Relaxed structures: Ti2WAl

Films of Ti2WAl with (110) faces were cut to different thicknesses. Each has the bulk's composition, and bare surfaces. The in-plane lattice was held at the bulk's, and all atoms relaxed.

Ti2WAl (P4/mmm), relaxed in r2SCAN+rVV10:
{"group": "P4/mmm", "cell": {"a": 3.242, "c": 6.085}, "sites": [["Al", "1d", 0.5, 0.5, 0.5], ["Ti", "2g", 0, 0, 0.2371], ["W", "1c", 0.5, 0.5, 0]]}

The (110) surface of Ti2WAl (P4/mmm), 4.6 Å film, relaxed in r2SCAN:
8
Lattice="6.0981 0 0 0 4.596 0 0 0 15.282" pbc="T T F"
Al 3.049 0 6.54
Ti 1.372 2.298 6.506
Ti 4.727 2.298 6.506
W 0 0 6.585
W 0 2.298 8.697
Al 3.049 2.298 8.742
Ti 1.372 0 8.776
Ti 4.727 0 8.776

The (110) surface of Ti2WAl (P4/mmm), 4.6 Å film, relaxed in PBEsol:
8
Lattice="6.0534 0 0 0 4.5642 0 0 0 15.282" pbc="T T F"
Al 3.027 0 6.506
Ti 1.375 2.282 6.532
Ti 4.678 2.282 6.532
W 0 0 6.598
W 0 2.282 8.684
Ti 1.375 0 8.75
Ti 4.678 0 8.75
Al 3.027 2.282 8.776

The (110) surface of Ti2WAl (P4/mmm), 4.6 Å film, relaxed in r2SCAN+rVV10:
8
Lattice="6.0864 0 0 0 4.5845 0 0 0 15.282" pbc="T T F"
Al 3.043 0 6.528
Ti 1.374 2.292 6.51
Ti 4.712 2.292 6.51
W 0 0 6.583
W 0 2.292 8.699
Ti 1.374 0 8.772
Ti 4.712 0 8.772
Al 3.043 2.292 8.754

The (110) surface of Ti2WAl (P4/mmm), 6.8 Å film, relaxed in r2SCAN:
12
Lattice="6.0981 0 0 0 4.596 0 0 0 17.564" pbc="T T F"
Al 3.049 0 6.433
Ti 1.423 2.298 6.538
Ti 4.675 2.298 6.538
W 0 0 6.565
Ti 1.448 0 8.782
Ti 4.65 0 8.782
W 0 2.298 8.782
Al 3.049 2.298 8.782
W 0 0 10.999
Ti 1.423 2.298 11.026
Ti 4.675 2.298 11.026
Al 3.049 0 11.131

The (110) surface of Ti2WAl (P4/mmm), 6.8 Å film, relaxed in PBEsol:
12
Lattice="6.0534 0 0 0 4.5642 0 0 0 17.564" pbc="T T F"
Al 3.027 0 6.445
Ti 1.405 2.282 6.542
Ti 4.648 2.282 6.542
W 0 0 6.602
Ti 1.441 0 8.782
Ti 4.612 0 8.782
W 0 2.282 8.782
Al 3.027 2.282 8.782
W 0 0 10.962
Ti 1.405 2.282 11.022
Ti 4.648 2.282 11.022
Al 3.027 0 11.119

The (110) surface of Ti2WAl (P4/mmm), 6.8 Å film, relaxed in r2SCAN+rVV10:
12
Lattice="6.0864 0 0 0 4.5845 0 0 0 17.564" pbc="T T F"
Al 3.043 0 6.433
Ti 1.421 2.292 6.54
Ti 4.665 2.292 6.54
W 0 0 6.568
Ti 1.447 0 8.782
Ti 4.639 0 8.782
W 0 2.292 8.782
Al 3.043 2.292 8.782
W 0 0 10.996
Ti 1.421 2.292 11.024
Ti 4.665 2.292 11.024
Al 3.043 0 11.131

The (110) surface of Ti2WAl (P4/mmm), 9.1 Å film, relaxed in r2SCAN:
16
Lattice="6.0981 0 0 0 4.596 0 0 0 19.8461" pbc="T T F"
Al 3.049 0 6.423
Ti 1.403 2.298 6.502
Ti 4.695 2.298 6.502
W 0 0 6.582
Ti 1.449 0 8.753
Ti 4.649 0 8.753
W 0 2.298 8.795
Al 3.049 2.298 8.785
W 0 0 11.051
Al 3.049 0 11.061
Ti 1.449 2.298 11.093
Ti 4.649 2.298 11.093
Ti 1.403 0 13.344
Ti 4.695 0 13.344
W 0 2.298 13.264
Al 3.049 2.298 13.423

The (110) surface of Ti2WAl (P4/mmm), 9.1 Å film, relaxed in PBEsol:
16
Lattice="6.0534 0 0 0 4.5642 0 0 0 19.8461" pbc="T T F"
Al 3.027 0 6.442
Ti 1.39 2.282 6.524
Ti 4.664 2.282 6.524
W 0 0 6.617
Ti 1.443 0 8.766
Ti 4.61 0 8.766
W 0 2.282 8.803
Al 3.027 2.282 8.784
W 0 0 11.043
Al 3.027 0 11.062
Ti 1.443 2.282 11.08
Ti 4.61 2.282 11.08
W 0 2.282 13.229
Ti 1.39 0 13.322
Ti 4.664 0 13.322
Al 3.027 2.282 13.405

The (110) surface of Ti2WAl (P4/mmm), 9.1 Å film, relaxed in r2SCAN+rVV10:
16
Lattice="6.0864 0 0 0 4.5845 0 0 0 19.8461" pbc="T T F"
Al 3.043 0 6.424
Ti 1.402 2.292 6.507
Ti 4.685 2.292 6.507
W 0 0 6.588
Ti 1.448 0 8.756
Ti 4.638 0 8.756
W 0 2.292 8.798
Al 3.043 2.292 8.787
W 0 0 11.048
Al 3.043 0 11.059
Ti 1.448 2.292 11.09
Ti 4.638 2.292 11.09
Ti 1.402 0 13.339
Ti 4.685 0 13.339
W 0 2.292 13.258
Al 3.043 2.292 13.422

The (110) surface of Ti2WAl (P4/mmm), 11.4 Å film, relaxed in r2SCAN:
20
Lattice="6.0981 0 0 0 4.596 0 0 0 22.1281" pbc="T T F"
Al 3.049 0 6.43
Ti 1.401 2.298 6.501
Ti 4.697 2.298 6.501
W 0 0 6.578
Ti 1.449 0 8.758
Ti 4.649 0 8.758
W 0 2.298 8.791
Al 3.049 2.298 8.765
W 0 0 11.064
Al 3.049 0 11.064
Ti 1.46 2.298 11.064
Ti 4.638 2.298 11.064
W 0 2.298 13.337
Ti 1.449 0 13.37
Ti 4.649 0 13.37
Al 3.049 2.298 13.363
W 0 0 15.55
Ti 1.401 2.298 15.627
Ti 4.697 2.298 15.627
Al 3.049 0 15.698

The (110) surface of Ti2WAl (P4/mmm), 11.4 Å film, relaxed in PBEsol:
20
Lattice="6.0534 0 0 0 4.5642 0 0 0 22.1281" pbc="T T F"
Al 3.027 0 6.455
Ti 1.389 2.282 6.529
Ti 4.665 2.282 6.529
W 0 0 6.62
Ti 1.442 0 8.776
Ti 4.611 0 8.776
W 0 2.282 8.809
Al 3.027 2.282 8.777
W 0 0 11.064
Al 3.027 0 11.064
Ti 1.449 2.282 11.064
Ti 4.604 2.282 11.064
W 0 2.282 13.319
Ti 1.442 0 13.352
Ti 4.611 0 13.352
Al 3.027 2.282 13.351
W 0 0 15.508
Ti 1.389 2.282 15.599
Ti 4.665 2.282 15.599
Al 3.027 0 15.673

The (110) surface of Ti2WAl (P4/mmm), 11.4 Å film, relaxed in r2SCAN+rVV10:
20
Lattice="6.0864 0 0 0 4.5845 0 0 0 22.1281" pbc="T T F"
Al 3.043 0 6.433
Ti 1.401 2.292 6.508
Ti 4.686 2.292 6.508
W 0 0 6.585
Ti 1.448 0 8.763
Ti 4.638 0 8.763
W 0 2.292 8.797
Al 3.043 2.292 8.77
W 0 0 11.064
Al 3.043 0 11.064
Ti 1.458 2.292 11.064
Ti 4.628 2.292 11.064
W 0 2.292 13.331
Ti 1.448 0 13.365
Ti 4.638 0 13.365
Al 3.043 2.292 13.358
W 0 0 15.543
Ti 1.401 2.292 15.62
Ti 4.686 2.292 15.62
Al 3.043 0 15.695
